Relaxed structures: MnPtNi6

In MnPtNi6, every Mn atom was replaced by Fe or Pd. Each began in the structure of MnPtNi6, and the atoms and the lattice relaxed within its symmetry.

MnPtNi6 (P4/mmm), spin-polarized, relaxed in optB88-vdW (VASP):
{"group": "P4/mmm", "cell": {"a": 3.605, "c": 7.219}, "sites": [["Mn", "1a", 0, 0, 0], ["Ni", "1c", 0.5, 0.5, 0], ["Ni", "1d", 0.5, 0.5, 0.5], ["Ni", "4i", 0, 0.5, 0.2417], ["Pt", "1b", 0, 0, 0.5]]}

FePtNi6 (P4/mmm), spin-polarized, relaxed in optB88-vdW (VASP):
{"group": "P4/mmm", "cell": {"a": 3.6, "c": 7.168}, "sites": [["Fe", "1a", 0, 0, 0], ["Ni", "1c", 0.5, 0.5, 0], ["Ni", "1d", 0.5, 0.5, 0.5], ["Ni", "4i", 0, 0.5, 0.2382], ["Pt", "1b", 0, 0, 0.5]]}

PdPtNi6 (P4/mmm), spin-polarized, relaxed in optB88-vdW (VASP):
{"group": "P4/mmm", "cell": {"a": 3.646, "c": 7.293}, "sites": [["Ni", "1c", 0.5, 0.5, 0], ["Ni", "1d", 0.5, 0.5, 0.5], ["Ni", "4i", 0, 0.5, 0.2502], ["Pd", "1a", 0, 0, 0], ["Pt", "1b", 0, 0, 0.5]]}
